Relaxed structures: HgZn4Te5

A uniaxial stress strained HgZn4Te5 along [1-100]. Positive strain is tensile. Indices refer to the conventional cell of the ordered crystal (R3m). On the cubic axes of the simpler crystal in which Zn and Hg aren't told apart, [1-100] is of the type <211>. The atoms and the rest of the lattice relaxed, so that the only stress is the imposed one.

HgZn4Te5 (R3m), relaxed in r2SCAN+D4 (our DFT code):
{"group": "R3m", "cell": {"a": 4.362, "c": 53.685}, "sites": [["Hg", "3a", 0, 0, 0.0986], ["Te", "3a", 0, 0, 0.0466], ["Te", "3a", 0, 0, 0.2501], ["Te", "3a", 0, 0, 0.4538], ["Te", "3a", 0, 0, 0.6484], ["Te", "3a", 0, 0, 0.8518], ["Zn", "3a", 0, 0, 0.2992], ["Zn", "3a", 0, 0, 0.5028], ["Zn", "3a", 0, 0, 0.6976], ["Zn", "3a", 0, 0, 0.9009]]}

HgZn4Te5 (R3m), relaxed in vdW-DF-C09 (SIESTA):
{"group": "R3m", "cell": {"a": 4.348, "c": 53.387}, "sites": [["Hg", "3a", 0, 0, 0.901], ["Te", "3a", 0, 0, 0.1484], ["Te", "3a", 0, 0, 0.3516], ["Te", "3a", 0, 0, 0.5464], ["Te", "3a", 0, 0, 0.75], ["Te", "3a", 0, 0, 0.9531], ["Zn", "3a", 0, 0, 0.0991], ["Zn", "3a", 0, 0, 0.3023], ["Zn", "3a", 0, 0, 0.4974], ["Zn", "3a", 0, 0, 0.7007]]}

HgZn4Te5 (R3m), -1.5% uniaxial strain along [1-100], relaxed in HSE06 (our DFT code):
{"group": "Cm", "cell": {"a": 7.511, "b": 4.428, "c": 18.218, "beta": 97.44}, "sites": [["Hg", "2a", 0.4035, 0.5, 0.7036], ["Te", "2a", 0.0462, 0.5, 0.6398], ["Te", "2a", 0.1472, 0, 0.4451], ["Te", "2a", 0.2488, 0.5, 0.2495], ["Te", "2a", 0.3505, 0, 0.054], ["Te", "2a", 0.4519, 0.5, 0.8588], ["Zn", "2a", 0.0997, 0, 0.2977], ["Zn", "2a", 0.2015, 0.5, 0.1022], ["Zn", "2a", 0.3027, 0, 0.9065], ["Zn", "2a", 0.498, 0, 0.4929]]}

HgZn4Te5 (R3m), -1.5% uniaxial strain along [1-100], relaxed in PBEsol (our DFT code):
{"group": "Cm", "cell": {"a": 7.418, "b": 4.374, "c": 18.011, "beta": 97.41}, "sites": [["Hg", "2a", 0.4038, 0.5, 0.7043], ["Te", "2a", 0.0459, 0.5, 0.6386], ["Te", "2a", 0.147, 0, 0.4445], ["Te", "2a", 0.2487, 0.5, 0.2495], ["Te", "2a", 0.3505, 0, 0.0544], ["Te", "2a", 0.4521, 0.5, 0.8597], ["Zn", "2a", 0.0997, 0, 0.2974], ["Zn", "2a", 0.2015, 0.5, 0.1024], ["Zn", "2a", 0.3029, 0, 0.9072], ["Zn", "2a", 0.4979, 0, 0.4921]]}

HgZn4Te5 (R3m), -1.5% uniaxial strain along [1-100], relaxed in r2SCAN (our DFT code):
{"group": "Cm", "cell": {"a": 7.476, "b": 4.408, "c": 18.168, "beta": 97.4}, "sites": [["Hg", "2a", 0.4043, 0.5, 0.7044], ["Te", "2a", 0.0461, 0.5, 0.6383], ["Te", "2a", 0.1468, 0, 0.4443], ["Te", "2a", 0.2487, 0.5, 0.2494], ["Te", "2a", 0.3505, 0, 0.0544], ["Te", "2a", 0.4522, 0.5, 0.8598], ["Zn", "2a", 0.0995, 0, 0.2974], ["Zn", "2a", 0.2014, 0.5, 0.1025], ["Zn", "2a", 0.3029, 0, 0.9073], ["Zn", "2a", 0.4976, 0, 0.492]]}

HgZn4Te5 (R3m), -1.5% uniaxial strain along [1-100], relaxed in r2SCAN+D4 (our DFT code):
{"group": "Cm", "cell": {"a": 7.442, "b": 4.388, "c": 18.096, "beta": 97.39}, "sites": [["Hg", "2a", 0.4046, 0.5, 0.7046], ["Te", "2a", 0.0462, 0.5, 0.6382], ["Te", "2a", 0.1467, 0, 0.4442], ["Te", "2a", 0.2485, 0.5, 0.2493], ["Te", "2a", 0.3505, 0, 0.0545], ["Te", "2a", 0.4521, 0.5, 0.86], ["Zn", "2a", 0.0995, 0, 0.2974], ["Zn", "2a", 0.2014, 0.5, 0.1025], ["Zn", "2a", 0.3028, 0, 0.9074], ["Zn", "2a", 0.4976, 0, 0.4919]]}

HgZn4Te5 (R3m), -1.5% uniaxial strain along [1-100], relaxed in vdW-DF-C09 (SIESTA):
{"group": "Cm", "cell": {"a": 7.417, "b": 4.381, "c": 17.992, "beta": 97.36}, "sites": [["Hg", "2a", 0.4052, 0.5, 0.7034], ["Te", "2a", 0.0472, 0.5, 0.639], ["Te", "2a", 0.1471, 0, 0.4449], ["Te", "2a", 0.2483, 0.5, 0.2496], ["Te", "2a", 0.3498, 0, 0.0545], ["Te", "2a", 0.4509, 0.5, 0.859], ["Zn", "2a", 0.0997, 0, 0.2976], ["Zn", "2a", 0.2011, 0.5, 0.1024], ["Zn", "2a", 0.3023, 0, 0.9073], ["Zn", "2a", 0.4982, 0, 0.4924]]}

HgZn4Te5 (R3m), +1.5% uniaxial strain along [1-100], relaxed in HSE06 (our DFT code):
{"group": "Cm", "cell": {"a": 7.739, "b": 4.379, "c": 18.164, "beta": 98.58}, "sites": [["Hg", "2a", 0.3986, 0.5, 0.7026], ["Te", "2a", 0.0471, 0.5, 0.6404], ["Te", "2a", 0.1496, 0, 0.4457], ["Te", "2a", 0.2509, 0.5, 0.25], ["Te", "2a", 0.3523, 0, 0.0544], ["Te", "2a", 0.4539, 0.5, 0.8591], ["Zn", "2a", 0.0987, 0, 0.2974], ["Zn", "2a", 0.2001, 0.5, 0.1018], ["Zn", "2a", 0.3015, 0, 0.906], ["Zn", "2a", 0.4972, 0, 0.4926]]}

HgZn4Te5 (R3m), +1.5% uniaxial strain along [1-100], relaxed in PBEsol (our DFT code):
{"group": "Cm", "cell": {"a": 7.644, "b": 4.324, "c": 17.954, "beta": 98.6}, "sites": [["Hg", "2a", 0.3989, 0.5, 0.7033], ["Te", "2a", 0.0468, 0.5, 0.6393], ["Te", "2a", 0.1494, 0, 0.4451], ["Te", "2a", 0.2509, 0.5, 0.25], ["Te", "2a", 0.3525, 0, 0.0549], ["Te", "2a", 0.4544, 0.5, 0.8601], ["Zn", "2a", 0.0984, 0, 0.297], ["Zn", "2a", 0.2001, 0.5, 0.1019], ["Zn", "2a", 0.3018, 0, 0.9066], ["Zn", "2a", 0.4968, 0, 0.4917]]}

HgZn4Te5 (R3m), +1.5% uniaxial strain along [1-100], relaxed in r2SCAN (our DFT code):
{"group": "Cm", "cell": {"a": 7.704, "b": 4.358, "c": 18.115, "beta": 98.58}, "sites": [["Hg", "2a", 0.3985, 0.5, 0.7034], ["Te", "2a", 0.0464, 0.5, 0.639], ["Te", "2a", 0.1494, 0, 0.4449], ["Te", "2a", 0.2509, 0.5, 0.2499], ["Te", "2a", 0.3525, 0, 0.0549], ["Te", "2a", 0.4544, 0.5, 0.8602], ["Zn", "2a", 0.0987, 0, 0.2971], ["Zn", "2a", 0.2002, 0.5, 0.1021], ["Zn", "2a", 0.3019, 0, 0.9068], ["Zn", "2a", 0.497, 0, 0.4917]]}

HgZn4Te5 (R3m), +1.5% uniaxial strain along [1-100], relaxed in r2SCAN+D4 (our DFT code):
{"group": "Cm", "cell": {"a": 7.669, "b": 4.338, "c": 18.042, "beta": 98.59}, "sites": [["Hg", "2a", 0.3985, 0.5, 0.7036], ["Te", "2a", 0.0462, 0.5, 0.6389], ["Te", "2a", 0.1495, 0, 0.4449], ["Te", "2a", 0.251, 0.5, 0.2499], ["Te", "2a", 0.3526, 0, 0.0549], ["Te", "2a", 0.4545, 0.5, 0.8603], ["Zn", "2a", 0.0986, 0, 0.297], ["Zn", "2a", 0.2003, 0.5, 0.1021], ["Zn", "2a", 0.302, 0, 0.9068], ["Zn", "2a", 0.4969, 0, 0.4916]]}

HgZn4Te5 (R3m), +1.5% uniaxial strain along [1-100], relaxed in vdW-DF-C09 (SIESTA):
{"group": "Cm", "cell": {"a": 7.642, "b": 4.326, "c": 17.932, "beta": 98.61}, "sites": [["Hg", "2a", 0.3988, 0.5, 0.7024], ["Te", "2a", 0.0471, 0.5, 0.6398], ["Te", "2a", 0.1494, 0, 0.4455], ["Te", "2a", 0.251, 0.5, 0.2502], ["Te", "2a", 0.3527, 0, 0.055], ["Te", "2a", 0.4544, 0.5, 0.8595], ["Zn", "2a", 0.0983, 0, 0.2971], ["Zn", "2a", 0.2, 0.5, 0.1018], ["Zn", "2a", 0.3018, 0, 0.9067], ["Zn", "2a", 0.4965, 0, 0.4919]]}

HgZn4Te5 (R3m), +3% uniaxial strain along [1-100], relaxed in HSE06 (our DFT code):
{"group": "Cm", "cell": {"a": 7.854, "b": 4.358, "c": 18.132, "beta": 99.09}, "sites": [["Hg", "2a", 0.3964, 0.5, 0.7022], ["Te", "2a", 0.0474, 0.5, 0.6408], ["Te", "2a", 0.1506, 0, 0.446], ["Te", "2a", 0.2519, 0.5, 0.2503], ["Te", "2a", 0.3531, 0, 0.0546], ["Te", "2a", 0.4546, 0.5, 0.8593], ["Zn", "2a", 0.0984, 0, 0.2972], ["Zn", "2a", 0.1997, 0.5, 0.1016], ["Zn", "2a", 0.301, 0, 0.9057], ["Zn", "2a", 0.4969, 0, 0.4924]]}

HgZn4Te5 (R3m), +3% uniaxial strain along [1-100], relaxed in PBEsol (our DFT code):
{"group": "Cm", "cell": {"a": 7.757, "b": 4.302, "c": 17.92, "beta": 99.14}, "sites": [["Hg", "2a", 0.3967, 0.5, 0.7028], ["Te", "2a", 0.0471, 0.5, 0.6396], ["Te", "2a", 0.1505, 0, 0.4455], ["Te", "2a", 0.2519, 0.5, 0.2503], ["Te", "2a", 0.3534, 0, 0.0551], ["Te", "2a", 0.4553, 0.5, 0.8603], ["Zn", "2a", 0.098, 0, 0.2968], ["Zn", "2a", 0.1995, 0.5, 0.1017], ["Zn", "2a", 0.3013, 0, 0.9063], ["Zn", "2a", 0.4964, 0, 0.4916]]}

HgZn4Te5 (R3m), +3% uniaxial strain along [1-100], relaxed in r2SCAN (our DFT code):
{"group": "Cm", "cell": {"a": 7.818, "b": 4.337, "c": 18.082, "beta": 99.1}, "sites": [["Hg", "2a", 0.3958, 0.5, 0.7029], ["Te", "2a", 0.0465, 0.5, 0.6394], ["Te", "2a", 0.1505, 0, 0.4453], ["Te", "2a", 0.2519, 0.5, 0.2502], ["Te", "2a", 0.3534, 0, 0.0551], ["Te", "2a", 0.4554, 0.5, 0.8603], ["Zn", "2a", 0.0983, 0, 0.2969], ["Zn", "2a", 0.1998, 0.5, 0.1019], ["Zn", "2a", 0.3016, 0, 0.9065], ["Zn", "2a", 0.4968, 0, 0.4916]]}

HgZn4Te5 (R3m), +3% uniaxial strain along [1-100], relaxed in r2SCAN+D4 (our DFT code):
{"group": "Cm", "cell": {"a": 7.782, "b": 4.317, "c": 18.009, "beta": 99.13}, "sites": [["Hg", "2a", 0.3957, 0.5, 0.7031], ["Te", "2a", 0.0463, 0.5, 0.6392], ["Te", "2a", 0.1506, 0, 0.4452], ["Te", "2a", 0.252, 0.5, 0.2502], ["Te", "2a", 0.3535, 0, 0.0551], ["Te", "2a", 0.4556, 0.5, 0.8605], ["Zn", "2a", 0.0982, 0, 0.2968], ["Zn", "2a", 0.1998, 0.5, 0.1018], ["Zn", "2a", 0.3017, 0, 0.9065], ["Zn", "2a", 0.4966, 0, 0.4915]]}

HgZn4Te5 (R3m), +3% uniaxial strain along [1-100], relaxed in vdW-DF-C09 (SIESTA):
{"group": "Cm", "cell": {"a": 7.756, "b": 4.296, "c": 17.902, "beta": 99.21}, "sites": [["Hg", "2a", 0.3956, 0.5, 0.7019], ["Te", "2a", 0.0469, 0.5, 0.6401], ["Te", "2a", 0.151, 0, 0.4459], ["Te", "2a", 0.2521, 0.5, 0.2505], ["Te", "2a", 0.3542, 0, 0.0553], ["Te", "2a", 0.4557, 0.5, 0.8597], ["Zn", "2a", 0.0974, 0, 0.2969], ["Zn", "2a", 0.1996, 0.5, 0.1016], ["Zn", "2a", 0.3013, 0, 0.9064], ["Zn", "2a", 0.4962, 0, 0.4917]]}

HgZn4Te5 (R3m), +3% uniaxial strain along [1-100], other dimensions held, relaxed in HSE06 (our DFT code):
{"group": "Cm", "cell": {"a": 7.854, "b": 4.402, "c": 18.204, "beta": 98.27}, "sites": [["Hg", "2a", 0.1033, 0, 0.298], ["Te", "2a", 0.0452, 0, 0.141], ["Te", "2a", 0.147, 0.5, 0.9455], ["Te", "2a", 0.2484, 0, 0.7498], ["Te", "2a", 0.35, 0.5, 0.554], ["Te", "2a", 0.4524, 0, 0.3591], ["Zn", "2a", 0.0034, 0.5, 0.5073], ["Zn", "2a", 0.1985, 0.5, 0.0943], ["Zn", "2a", 0.3001, 0, 0.8983], ["Zn", "2a", 0.4016, 0.5, 0.7026]]}

HgZn4Te5 (R3m), +3% uniaxial strain along [1-100], other dimensions held, relaxed in PBEsol (our DFT code):
{"group": "Cm", "cell": {"a": 7.757, "b": 4.348, "c": 17.995, "beta": 98.26}, "sites": [["Hg", "2a", 0.103, 0, 0.2974], ["Te", "2a", 0.0445, 0, 0.14], ["Te", "2a", 0.1466, 0.5, 0.945], ["Te", "2a", 0.2484, 0, 0.7498], ["Te", "2a", 0.3503, 0.5, 0.5545], ["Te", "2a", 0.4526, 0, 0.3602], ["Zn", "2a", 0.0041, 0.5, 0.5081], ["Zn", "2a", 0.1982, 0.5, 0.0937], ["Zn", "2a", 0.3003, 0, 0.8982], ["Zn", "2a", 0.402, 0.5, 0.703]]}

HgZn4Te5 (R3m), +3% uniaxial strain along [1-100], other dimensions held, relaxed in r2SCAN (our DFT code):
{"group": "Cm", "cell": {"a": 7.817, "b": 4.382, "c": 18.154, "beta": 98.25}, "sites": [["Hg", "2a", 0.1039, 0, 0.2973], ["Te", "2a", 0.0442, 0, 0.1399], ["Te", "2a", 0.1465, 0.5, 0.9451], ["Te", "2a", 0.2485, 0, 0.7499], ["Te", "2a", 0.3504, 0.5, 0.5547], ["Te", "2a", 0.4535, 0, 0.3605], ["Zn", "2a", 0.0039, 0.5, 0.5081], ["Zn", "2a", 0.1976, 0.5, 0.0935], ["Zn", "2a", 0.2998, 0, 0.8981], ["Zn", "2a", 0.4017, 0.5, 0.7029]]}

HgZn4Te5 (R3m), +3% uniaxial strain along [1-100], other dimensions held, relaxed in r2SCAN+D4 (our DFT code):
{"group": "Cm", "cell": {"a": 7.782, "b": 4.362, "c": 18.081, "beta": 98.25}, "sites": [["Hg", "2a", 0.1041, 0, 0.2971], ["Te", "2a", 0.0438, 0, 0.1398], ["Te", "2a", 0.1464, 0.5, 0.945], ["Te", "2a", 0.2483, 0, 0.7499], ["Te", "2a", 0.3504, 0.5, 0.5548], ["Te", "2a", 0.4536, 0, 0.3606], ["Zn", "2a", 0.0041, 0.5, 0.5083], ["Zn", "2a", 0.1975, 0.5, 0.0935], ["Zn", "2a", 0.2999, 0, 0.8981], ["Zn", "2a", 0.4018, 0.5, 0.703]]}

HgZn4Te5 (R3m), +3% uniaxial strain along [1-100], other dimensions held, relaxed in vdW-DF-C09 (SIESTA):
{"group": "Cm", "cell": {"a": 7.755, "b": 4.347, "c": 17.982, "beta": 98.27}, "sites": [["Hg", "2a", 0.1035, 0, 0.2983], ["Te", "2a", 0.0445, 0, 0.1408], ["Te", "2a", 0.1463, 0.5, 0.945], ["Te", "2a", 0.2481, 0, 0.7494], ["Te", "2a", 0.3497, 0.5, 0.554], ["Te", "2a", 0.4522, 0, 0.3597], ["Zn", "2a", 0.0041, 0.5, 0.5079], ["Zn", "2a", 0.1986, 0.5, 0.0938], ["Zn", "2a", 0.3005, 0, 0.8983], ["Zn", "2a", 0.4024, 0.5, 0.7028]]}
